Relaxed structures: CuAs2Se

Sheets with different numbers of (0001) layers were taken from layered CuAs2Se, stacked as in the bulk. Indices refer to the conventional cell of the ordered crystal (P3m1). Each sheet stands free in vacuum, and its atoms and in-plane lattice relaxed.

CuAs2Se (P3m1), relaxed in LDA (VASP):
{"group": "P3m1", "cell": {"a": 3.704, "c": 6.711}, "sites": [["As", "1a", 0, 0, 0.6545], ["As", "1b", "1/3", "2/3", 0.459], ["Cu", "1a", 0, 0, 0.0009], ["Se", "1c", "2/3", "1/3", 0.1324]]}

A sheet of CuAs2Se (P3m1), 1 layer, relaxed in r2SCAN+D3(BJ) (our DFT code):
4
Lattice="3.7499 0 0 -1.8749 3.2475 0 0 0 17.5756" pbc="T T F"
Se 1.875 1.082 6.63
Cu 0 0 7.347
As 0 0 9.704
As 0 2.165 10.992

A sheet of CuAs2Se (P3m1), 1 layer, relaxed in rVV10 (Quantum ESPRESSO):
4
Lattice="3.8395 0 0 -1.9198 3.3251 0 0 0 17.5756" pbc="T T F"
Se 1.92 1.108 6.582
Cu 0 0 7.3
As 0 0 9.736
As 0 2.217 11.056

A sheet of CuAs2Se (P3m1), 1 layer, relaxed in LDA (VASP):
4
Lattice="3.7549 0 0 -1.8775 3.2519 0 0 0 17.5756" pbc="T T F"
Se 1.877 1.084 6.743
Cu 0 0 7.343
As 0 0 9.655
As 0 2.168 10.933

A sheet of CuAs2Se (P3m1), 2 layers, relaxed in r2SCAN+D3(BJ) (our DFT code):
8
Lattice="3.6973 0 0 -1.8486 3.2019 0 0 0 24.6097" pbc="T T F"
Se 1.849 1.067 6.502
Cu 0 0 7.36
As 0 0 9.757
As 0 2.135 11.061
Se 1.849 1.067 13.521
Cu 0 0 14.411
As 0 0 16.775
As 0 2.135 18.098

A sheet of CuAs2Se (P3m1), 2 layers, relaxed in rVV10 (Quantum ESPRESSO):
8
Lattice="3.805 0 0 -1.9025 3.2952 0 0 0 24.6097" pbc="T T F"
Se 1.902 1.098 6.418
Cu 0 0 7.241
As 0 0 9.705
As 0 2.197 11.035
Se 1.902 1.098 13.557
Cu 0 0 14.431
As 0 0 16.874
As 0 2.197 18.223

A sheet of CuAs2Se (P3m1), 2 layers, relaxed in LDA (VASP):
8
Lattice="3.6801 0 0 -1.8401 3.1871 0 0 0 24.6097" pbc="T T F"
Se 1.84 1.062 6.669
Cu 0 0 7.485
As 0 0 9.837
As 0 2.125 11.155
Se 1.84 1.062 13.426
Cu 0 0 14.313
As 0 0 16.635
As 0 2.125 17.965
